Relaxed structures: La3InC

In La3InC, every C atom was replaced by B, N or Si. Each began in the structure of La3InC, and the atoms and the lattice relaxed within its symmetry.

La3InC (Pm-3m), relaxed in PBE (VASP):
{"group": "Pm-3m", "cell": {"a": 5.243}, "sites": [["C", "1b", 0.5, 0.5, 0.5], ["In", "1a", 0, 0, 0], ["La", "3c", 0, 0.5, 0.5]]}

La3InB (Pm-3m), unstable to distortion according to a learned potential, relaxed in PBE (VASP):
{"group": "Pm-3m", "cell": {"a": 5.336}, "sites": [["B", "1b", 0.5, 0.5, 0.5], ["In", "1a", 0, 0, 0], ["La", "3c", 0, 0.5, 0.5]]}

La3InB (Pm-3m), held on the lattice of La3InC, relaxed in PBE (VASP):
{"group": "Pm-3m", "cell": {"a": 5.243}, "sites": [["B", "1b", 0.5, 0.5, 0.5], ["In", "1a", 0, 0, 0], ["La", "3c", 0, 0.5, 0.5]]}
